Computed properties of La4InGa2 (R-3m)

The starting structure is a calculated one from the Alexandria database (agm006012084).

We optimised the atoms and lattice with plane-wave r2SCAN in our DFT code, keeping the symmetry. We then ran the hybrid HSE06 (our DFT code) on the result. For comparison we relaxed it with PBEsol (our DFT code) and the machine-learned potential PET-OMat-S.

Computing times, on virtual CPUs of a shared Intel Xeon server
Method | k-points | One run
r2SCAN (our DFT code) | 8×8×8 | 70 s on 2 CPUs
PBEsol (our DFT code) | 8×8×8 | 1.8 min on 1 CPU
mBEEF (VASP) | 8×8×8 | not given
r2SCAN+SOC (our DFT code) | 8×8×8 | 86 s on 4 CPUs
HSE06 (our DFT code) | 8×8×8 | 85 s on 12 CPUs
PET-OMat-S | n/a | under 1 s on 1 CPU
One run is the wall time to compute the 7-atom cell from scratch, at fixed geometry with those k-points, plus any analysis of its bands, orbitals and charges, which differs between methods.

HSE06 tends to make a metal's bands too wide and its moments too large, so a GGA is often nearer to measurement. The density of states is a broadened average over interpolated bands, and can be 20% or more from the value at the Fermi level itself.

The crystal is trigonal (R-3m). Its primitive cell in JSON:
{"lattice_angstrom": [[-5.334, 0.0, 0.0], [-2.667, -4.6194, 0.0], [2.667, 1.5398, 8.662]], "species": ["Ga", "Ga", "In", "La", "La", "La", "La"], "fractional": [[0.2511, 0.2511, 0.7533], [0.7489, 0.7489, 0.2467], [0.0, 0.0, 0.0], [0.1316, 0.1316, 0.3948], [0.8684, 0.8684, 0.6052], [0.3835, 0.3835, 0.1504], [0.6165, 0.6165, 0.8496]]}

At 0 K, PBEsol finds almost no stiffness against one strain.

Property | r2SCAN | HSE06 | PBEsol | PET-OMat-S
Formation energy (eV/atom) | −0.502 | n/a | −0.418 | −0.423
Volume per atom (Å³) | 30.49 | n/a | 28.72 | 30.44
Bulk modulus (GPa) | n/a | n/a | n/a | 41
Density of states at E_F (states/eV per atom) | 0.99 | 0.85 | 1.02 | n/a
Highest phonon at Γ (cm⁻¹) | n/a | n/a | 144 | 136

It has no band gap in r2SCAN, and the states at the Fermi level are mainly La d. It has none in HSE06 either.